Nd2Mn4Ni13 (R3m)

The starting structure is that of SmNdFe4Co13 (R3m), with Co replaced by Ni, Fe replaced by Mn, and Sm replaced by Nd.

VASP relaxed the atoms and the lattice in PBE, with PBE PAW potentials (Mn_pv, Ni_pv, Nd_3), a 520 eV cutoff, Gaussian smearing of 0.1 eV and 4×4×4 k-points along the computed cell's own vectors. The spins are collinear and spin–orbit coupling is left out, so no moment has an orbital part. An atom's moment is the part within a sphere round it, so the atoms' moments needn't add up to the cell's. In a test, such moments on V to Ni lay typically 0.2 to 0.4 μB from measured ordered moments.

Computing times, on virtual CPUs of a shared Intel Xeon server
Method | k-points | Work | Runs | Total CPU time
PBE (VASP) | 4×4×4 | 1 cell of 19 atoms, relaxed | 2 | 67 min
A total includes any relaxation, mostly from another method's geometry, and further runs for band edges, spin states, other properties or references, whose cells and meshes can differ.

The 4f electrons of Nd are frozen in the core, as in Nd³⁺, so no computed moment includes theirs. By Hund's rules the free ion has 3.27 μB, from spin and orbit together, and a crystal's field can lower that. The PBE formation energy is against the pure elements, each relaxed by the same method, and has no fitted corrections. In a test on known compounds, such values lay typically 0.05 eV per atom from measured enthalpies, and over 0.18 in one case of ten. It doesn't show whether the crystal is stable against other compounds.

The crystal is trigonal (R3m). Its 19-atom cell in extended XYZ format, in Å:
19
Lattice="4.2248 2.4392 4.1072 -4.2248 2.4392 4.1072 0 -4.8784 4.1072" pbc="T T T"
Mn -2.047 1.182 2.035
Mn 2.047 1.182 2.035
Mn 0 -2.363 2.035
Mn 0 0 11.221
Ni -3.002 -0.305 8.201
Ni 1.236 2.752 8.201
Ni 1.765 -2.447 8.201
Ni 3.002 -0.305 8.201
Ni -1.765 -2.447 8.201
Ni -1.236 2.752 8.201
Ni 2.195 -1.267 6.015
Ni -2.195 -1.267 6.015
Ni 0 2.534 6.015
Ni -2.117 1.222 6.298
Ni 2.117 1.222 6.298
Ni 0 -2.445 6.298
Ni 0 0 1.263
Nd 0 0 4.281
Nd 0 0 8.04

Spin moments in μB, without the 4f electrons of Nd, in the same order of atoms:
PBE: 2.91 2.91 2.91 3.43 0.51 0.51 0.51 0.51 0.51 0.51 0.44 0.44 0.44 0.36 0.36 0.36 0.51 −0.10 −0.12

Net spin moment of the 19-atom cell, without the 4f electrons of Nd: PBE gives 17.62 μB
Formation energy: PBE gives −0.161 eV/atom
Volume: PBE gives 13.37 Å³ per atom

In PBE the state given has parallel spins, and no gap or one of under 0.1 eV. Its spins started with sizes of 4 μB on Mn and 1.5 μB on Ni. The crystal was relaxed from a start with parallel spins. No other order was tried, so the true one is left open. The relaxation kept the symmetry of the atoms and their starting spins. Any distortions of under 0.02 Å were then averaged out.